Hg2C2O3S3 (C2)

This crystal was built from Zn2C2O3S3 (C2; itself made from FeCO3 by substitution) by replacing Zn by Hg.

Method
VASP relaxed the cell in PBE, with PBE PAW potentials (C, O, S, Hg), a 520 eV cutoff, Gaussian smearing of 0.02 eV. That geometry also served for the hybrid HSE06@PBE (GPAW). A copy was also relaxed with the machine-learned potential MACE-MPA-0.

Computing times, on virtual CPUs of a shared server
Method | k-points | One run
PBE (VASP) | 5×5×5 | not given
mBJ (VASP) | 5×5×5 | not given
HSE06@PBE (GPAW) | 3×3×3 | 5.1 min on 4 CPUs
MACE-MPA-0 | n/a | under 1 s on 1 CPU
One run is the wall time to compute the 10-atom cell from scratch, at fixed geometry with those k-points, plus any analysis of its bands, orbitals and charges, which differs between methods.

An atom moved by 0.9 Å as the cell relaxed, so its bonds may not be those that it was built with. The cell's proportions changed by 69% as it relaxed. A machine-learned potential finds that this structure, once disturbed, distorts and gains at least 47 meV per atom. Spin-orbit coupling is left out of the properties listed below, though the crystal holds Hg. The formation energy's elemental references include diamond-cubic C and the S8 molecule.

Properties
Method | Band gap (eV) | Formation energy (eV/atom) | Volume per atom (Å³) | Harmonic-mean electron mass (m_e)
PBE | 1.36 | −0.423 | 22.39 | 0.467
HSE06@PBE | 2.51 | n/a | n/a | n/a
MACE-MPA-0 | n/a | −0.516 | 21.20 | n/a

In PBE the gap is indirect; the valence edge is mainly S p and O p.

Stability
At 0 K, MACE-MPA-0 finds it unstable, with imaginary vibration at the zone centre (down to 52i cm⁻¹).

Structure
{"space_group": "C2 (No. 5)", "abc_angstrom": [10.015, 5.851, 7.709], "angles": [90, 97.61, 90], "sites": [["C", "2b", 0, 0.8881, 0.5], ["C", "2a", 0, 0.176, 0], ["O", "4c", 0.0978, 0.0013, 0.5891], ["O", "2a", 0, 0.3838, 0], ["S", "2b", 0, 0.5912, 0.5], ["S", "4c", 0.1316, 0.9895, 0.0931], ["Hg", "4c", 0.2794, 0.2397, 0.2636]]}